C12H8I2N2 (C2/c)

This crystal was built from C12H8Br2N2 (C2/c) by replacing Br by I.

Method
VASP relaxed the cell in HSE06+D3, with PBE PAW potentials (H, C, N, I_GW), a 520 eV cutoff, Gaussian smearing of 0.02 eV, 25% exact exchange screened at 0.2 1/Å, and energies, forces and stresses corrected to twice the k-points along each axis by r2SCAN's change. A copy was also relaxed with r2SCAN+D3(BJ) (our DFT code).

Computing times, on virtual CPUs of a shared AMD EPYC server
Method | k-points | One run
HSE06+D3 (VASP) | 3×3×1 | not given
r2SCAN+D3(BJ) (our DFT code) | 5×5×2 | 2.1 min on 2 CPUs
TASK (VASP) | 5×5×2 | not given
r2SCAN+rVV10+SOC (our DFT code) | 5×5×2 | 58 s on 8 CPUs
DD-RSH-CAM (VASP) | 3×3×1 | not given
One run is the wall time to compute the 48-atom cell from scratch, at fixed geometry with those k-points, plus any analysis of its bands, orbitals and charges, which differs between methods. One run of DD-RSH-CAM (VASP) leaves out the run for its permittivity. Semilocal runs correct the energies, forces and stresses of HSE06+D3 (VASP) for a coarse k-mesh, and a single run's time leaves them out.

Spin-orbit coupling is left out of the properties listed below, though the crystal holds I. The formation energy's elemental references include diamond-cubic C and the I2 molecule. HSE06+D3 (VASP): In tests on layered crystals, this functional mostly had a layer's own lattice within 1%, but put the layers 2 to 3% too far apart. The HSE06+D3 k-mesh is coarse, which can put its gap about 0.1 eV off.

Structure
The crystal is monoclinic, C2/c (No. 15), with a = 22.004 Å, b = 4.225 Å, c = 14.389 Å, β = 107.4°. Its sites are H 8f (0.4343, 0.005, 0.3147), 8f (0.3206, 0.150, 0.2493), 8f (0.2468, 0.034, 0.3466), 8f (0.0262, 0.234, 0.0278); C 8f (0.0985, 0.447, 0.1448), 8f (0.3376, 0.031, 0.3189), 8f (0.2036, 0.464, 0.1279), 8f (0.1817, 0.311, 0.0377), 8f (0.1173, 0.231, 0.0019), 8f (0.0760, 0.297, 0.0555); N 8f (0.2792, 0.257, 0.0210); I 8f (0.0818, 0.013, 0.8667).

Properties
Property | Method and value
Band gap (eV) | HSE06+D3 gives 2.93, r2SCAN+D3(BJ) gives 1.89
Formation energy (eV/atom) | r2SCAN+D3(BJ) gives 0.061
Volume per atom (Å³) | HSE06+D3 gives 13.30, r2SCAN+D3(BJ) gives 12.79
Harmonic-mean electron mass (m_e) | r2SCAN+D3(BJ) gives 3.800

In HSE06+D3 the gap is indirect. The hybrid DD-RSH-CAM in the program VASP disagrees on the band gap, giving 4.33 eV.

Stability
At 0 K, rVV10 in our DFT code finds no imaginary vibration at the zone centre. In r2SCAN+D3(BJ) it is unstable against its elements.